Relaxed structures: Mg2InBi

In Mg2InBi, one Bi atom in 8 was replaced by As, Sn or Sb. All runs used one cell of 32 atoms, in which the atoms and the lattice relaxed.

As substituting for Bi in Mg2InBi (P4/mmm), 1 in 8, relaxed in r2SCAN:
{"group": "I4/mmm", "cell": {"a": 9.688, "c": 16.69}, "sites": [["As", "2a", 0, 0, 0], ["Bi", "2b", 0, 0, 0.5], ["Bi", "4c", 0, 0.5, 0], ["Bi", "4d", 0, 0.5, 0.25], ["Bi", "4e", 0, 0, 0.2475], ["In", "8f", 0.25, 0.25, 0.25], ["In", "8h", 0.2465, 0.2465, 0.5], ["Mg", "16n", 0, 0.2382, 0.1154], ["Mg", "16n", 0, 0.2525, 0.3736]]}

As substituting for Bi in Mg2InBi (P4/mmm), 1 in 8, relaxed in PBEsol:
{"group": "I4/mmm", "cell": {"a": 9.633, "c": 16.633}, "sites": [["As", "2a", 0, 0, 0], ["Bi", "2b", 0, 0, 0.5], ["Bi", "4c", 0, 0.5, 0], ["Bi", "4d", 0, 0.5, 0.25], ["Bi", "4e", 0, 0, 0.2484], ["In", "8f", 0.25, 0.25, 0.25], ["In", "8h", 0.2476, 0.2476, 0.5], ["Mg", "16n", 0, 0.2389, 0.1166], ["Mg", "16n", 0, 0.2525, 0.3741]]}

As substituting for Bi in Mg2InBi (P4/mmm), 1 in 8, relaxed in HSE06:
{"group": "I4/mmm", "cell": {"a": 9.706, "c": 16.749}, "sites": [["As", "2b", 0, 0, 0.5], ["Bi", "2a", 0, 0, 0], ["Bi", "4c", 0, 0.5, 0], ["Bi", "4d", 0, 0.5, 0.25], ["Bi", "4e", 0, 0, 0.2525], ["In", "8f", 0.25, 0.25, 0.25], ["In", "8h", 0.2463, 0.2463, 0], ["Mg", "16n", 0, 0.2379, 0.3845], ["Mg", "16n", 0, 0.2529, 0.1264]]}

Sn substituting for Bi in Mg2InBi (P4/mmm), 1 in 8, relaxed in r2SCAN:
{"group": "I4/mmm", "cell": {"a": 9.677, "c": 16.906}, "sites": [["Bi", "2b", 0, 0, 0.5], ["Bi", "4c", 0, 0.5, 0], ["Bi", "4d", 0, 0.5, 0.25], ["Bi", "4e", 0, 0, 0.252], ["In", "8f", 0.25, 0.25, 0.25], ["In", "8h", 0.2458, 0.2458, 0], ["Mg", "16n", 0, 0.2447, 0.124], ["Mg", "16n", 0, 0.2508, 0.3763], ["Sn", "2a", 0, 0, 0]]}

Sn substituting for Bi in Mg2InBi (P4/mmm), 1 in 8, relaxed in PBEsol:
{"group": "I4/mmm", "cell": {"a": 9.618, "c": 16.859}, "sites": [["Bi", "2a", 0, 0, 0], ["Bi", "4c", 0, 0.5, 0], ["Bi", "4d", 0, 0.5, 0.25], ["Bi", "4e", 0, 0, 0.2482], ["In", "8f", 0.25, 0.25, 0.25], ["In", "8h", 0.2465, 0.2465, 0.5], ["Mg", "16n", 0, 0.2452, 0.3761], ["Mg", "16n", 0, 0.2508, 0.1239], ["Sn", "2b", 0, 0, 0.5]]}

Sn substituting for Bi in Mg2InBi (P4/mmm), 1 in 8, relaxed in HSE06:
{"group": "I4/mmm", "cell": {"a": 9.695, "c": 16.971}, "sites": [["Bi", "2a", 0, 0, 0], ["Bi", "4c", 0, 0.5, 0], ["Bi", "4d", 0, 0.5, 0.25], ["Bi", "4e", 0, 0, 0.2477], ["In", "8f", 0.25, 0.25, 0.25], ["In", "8h", 0.2459, 0.2459, 0.5], ["Mg", "16n", 0, 0.2448, 0.3758], ["Mg", "16n", 0, 0.2509, 0.1236], ["Sn", "2b", 0, 0, 0.5]]}

Sb substituting for Bi in Mg2InBi (P4/mmm), 1 in 8, relaxed in r2SCAN:
{"group": "I4/mmm", "cell": {"a": 9.71, "c": 16.803}, "sites": [["Bi", "2a", 0, 0, 0], ["Bi", "4c", 0, 0.5, 0], ["Bi", "4d", 0, 0.5, 0.25], ["Bi", "4e", 0, 0, 0.2499], ["In", "8f", 0.25, 0.25, 0.25], ["In", "8h", 0.2499, 0.2499, 0], ["Mg", "16n", 0, 0.2463, 0.3771], ["Mg", "16n", 0, 0.2509, 0.1252], ["Sb", "2b", 0, 0, 0.5]]}

Sb substituting for Bi in Mg2InBi (P4/mmm), 1 in 8, relaxed in PBEsol:
{"group": "I4/mmm", "cell": {"a": 9.656, "c": 16.75}, "sites": [["Bi", "2b", 0, 0, 0.5], ["Bi", "4c", 0, 0.5, 0], ["Bi", "4d", 0, 0.5, 0.25], ["Bi", "4e", 0, 0, 0.2501], ["In", "8f", 0.25, 0.25, 0.25], ["In", "8h", 0.2499, 0.2499, 0], ["Mg", "16n", 0, 0.2464, 0.123], ["Mg", "16n", 0, 0.2508, 0.3749], ["Sb", "2a", 0, 0, 0]]}

Sb substituting for Bi in Mg2InBi (P4/mmm), 1 in 8, relaxed in HSE06:
{"group": "I4/mmm", "cell": {"a": 9.728, "c": 16.865}, "sites": [["Bi", "2a", 0, 0, 0], ["Bi", "4c", 0, 0.5, 0], ["Bi", "4d", 0, 0.5, 0.25], ["Bi", "4e", 0, 0, 0.2499], ["In", "8f", 0.25, 0.25, 0.25], ["In", "8h", 0.2498, 0.2498, 0], ["Mg", "16n", 0, 0.2462, 0.3771], ["Mg", "16n", 0, 0.251, 0.1252], ["Sb", "2b", 0, 0, 0.5]]}
